Relaxed structures: MnFeCoNi

The amount of Al in MnFeCoNi was varied, by putting it in place of one Ni atom in cells of 32 and 20 atoms. In each cell the atoms and the lattice relaxed.

Al substituting for Ni in MnFeCoNi (I-4m2), 12.5% Al, spin-polarized, relaxed in PBEsol:
{"group": "I-4m2", "cell": {"a": 6.938, "c": 13.931}, "sites": [["Al", "2d", 0, 0.5, 0.75], ["Co", "2a", 0, 0, 0], ["Co", "2b", 0, 0, 0.5], ["Co", "4f", 0, 0.5, 0.5004], ["Co", "8h", 0.2475, 0.2525, 0.25], ["Fe", "8i", 0, 0.2454, 0.6234], ["Fe", "8i", 0, 0.2523, 0.1246], ["Mn", "8i", 0, 0.2442, 0.8775], ["Mn", "8i", 0, 0.2508, 0.3751], ["Ni", "2c", 0, 0.5, 0.25], ["Ni", "4e", 0, 0, 0.2499], ["Ni", "8g", 0.2495, 0.2495, 0.5]]}

Al substituting for Ni in MnFeCoNi (I-4m2), 20% Al, spin-polarized, relaxed in PBEsol (doubtful):
{"group": "I-4", "cell": {"a": 7.799, "c": 6.998}, "sites": [["Al", "2d", 0, 0.5, 0.75], ["Co", "2c", 0, 0.5, 0.25], ["Co", "8g", 0.0991, 0.8036, 0.7493], ["Fe", "2a", 0, 0, 0], ["Fe", "8g", 0.1007, 0.2968, 0.4933], ["Mn", "2b", 0, 0, 0.5], ["Mn", "8g", 0.1021, 0.2932, 0.0061], ["Ni", "8g", 0.1026, 0.8022, 0.2499]]}
